Computed properties of Na4Al2Sc2Te5Se3 (Cm)

Na4Al2Sc2Te5Se3 was derived from Na2YBiTe4 (P2/m) by replacing Bi by Sc, then replacing Y by Al, then replacing 37.5% of the Te by Se in an ordered pattern.

HSE06: hybrid DFT (VASP), gave the structure
r2SCAN: meta-GGA DFT (VASP), relaxed for itself

Computing times, on virtual CPUs of a shared Intel Xeon server
Method | k-points | One run
HSE06 (VASP) | 2×2×2 | 5.4 min on 16 CPUs
r2SCAN (VASP) | 4×4×4 | 3.8 min on 6 CPUs
B3PW91 (VASP) | 2×2×2 | 3.6 min on 12 CPUs
One run is the wall time to compute the 16-atom cell from scratch, at fixed geometry with those k-points, plus any analysis of its bands, orbitals and charges, which differs between methods. Semilocal runs correct the energies, forces and stresses of HSE06 (VASP) for a coarse k-mesh, and a single run's time leaves them out.

Spin-orbit coupling is left out of the properties listed below, though the crystal holds Te. The HSE06 k-mesh is coarse, which can put its gap about 0.05 eV off.

The crystal is monoclinic (Cm). Its primitive cell in extended XYZ format, in Å:
16
Lattice="0 -8.0405 0 7.06 -4.0203 -0.0653 -2.391 4.0203 7.3538" pbc="T T T"
Na 0.072 -0.007 0.109
Na 0.072 -4.014 0.109
Na 3.437 -6.03 0.033
Na 1.407 -6.03 7.114
Al -1.195 2.01 3.681
Al -1.155 -2.01 3.601
Te -0.138 -0.003 5.244
Te -0.138 -4.017 5.244
Te 4.75 -8.062 2.025
Te 4.75 -3.998 2.025
Te 3.531 -2.01 5.253
Se 1.025 -6.03 2.185
Se 1.058 -2.01 2.23
Se 3.584 -6.03 5.004
Sc 2.281 -7.982 3.613
Sc 2.281 -4.078 3.613

Band gap (eV): HSE06 gives 0.76, r2SCAN gives 0.47
Formation energy (eV/atom): HSE06 gives −1.174, r2SCAN gives −1.204
Volume per atom (Å³): HSE06 gives 26.01, r2SCAN gives 26.00

In HSE06 the gap is direct in this ordered cell. The hybrid B3PW91 in the program VASP disagrees on the band gap, giving 1.20 eV. vdW-DF2 typically makes a semiconductor's gap 1.0 eV too narrow. VdW-DF2 in the program VASP disagrees on the band gap, giving 0.10 eV.

At 0 K, the machine-learned potential PET-OMat-S finds no imaginary vibration at the zone centre. Its HSE06 energy of mixing from Na2AlScTe4 and Na2AlScSe4 in the P2/m structure is +21 meV/atom.